Crystal record: Li2BaSiSSe3 (Cm)

The starting structure is a calculated one from the Open Quantum Materials Database.

Method
We optimised the atoms and lattice with plane-wave PBEsol in GPAW, keeping the symmetry. We then ran the hybrid HSE06 (VASP) on the result. For comparison we relaxed it with the machine-learned potential PET-OMat-S.

Computing times, on virtual CPUs of a shared Intel Xeon server
Method | k-points | One run
PBEsol (GPAW) | 5×5×5 | 72 s on 2 CPUs
r2SCAN (GPAW) | 5×5×5 | 2.4 min on 2 CPUs
HSE06 (VASP) | 3×3×3 | not given
HSE12s (VASP) | 3×3×3 | not given
PET-OMat-S | n/a | under 1 s on 1 CPU
One run is the wall time to compute the 8-atom cell from scratch, at fixed geometry with those k-points, plus any analysis of its bands, orbitals and charges, which differs between methods. Semilocal runs correct the energies, forces and stresses of HSE06 (VASP) and HSE12s (VASP) for a coarse k-mesh, and a single run's time leaves them out.

The formation energy's elemental references include the S8 molecule. The HSE06 k-mesh is coarse, which can put its gap about 0.05 eV off.

Structure
data_Li2BaSiSSe3
_symmetry_space_group_name_H-M 'Cm'
_symmetry_Int_Tables_number 8
_cell_length_a 8.153
_cell_length_b 9.745
_cell_length_c 6.247
_cell_angle_alpha 90
_cell_angle_beta 129.97
_cell_angle_gamma 90
loop_
_atom_site_label
_atom_site_fract_x
_atom_site_fract_y
_atom_site_fract_z
Li1 0.4957 0.2579 0.9993
Si1 0.0035 0 0.483
S1 0.9783 0 0.1207
Se1 0.3545 0 0.8787
Se2 0.3457 0.3084 0.4912
Ba1 0.51 0 0.5061

Stability
At 0 K, PBEsol finds no imaginary vibration at the zone centre.

Properties
Band gap (eV): PBEsol gives 1.94, HSE06 gives 2.95
Formation energy (eV/atom): PBEsol gives −1.274, PET-OMat-S gives −1.269
Volume per atom (Å³): PBEsol gives 23.78, PET-OMat-S gives 24.93
Bulk modulus (GPa): PBEsol gives 39, PET-OMat-S gives 35
Harmonic-mean electron mass (m_e): PBEsol gives 0.396, HSE06 gives 0.392
Harmonic-mean hole mass (m_e): PBEsol gives 0.71, HSE06 gives 0.70

In PBEsol the gap is direct; the valence edge is mainly Se p. mBEEF in the program VASP has no result, as its relaxation didn't settle in 14 steps.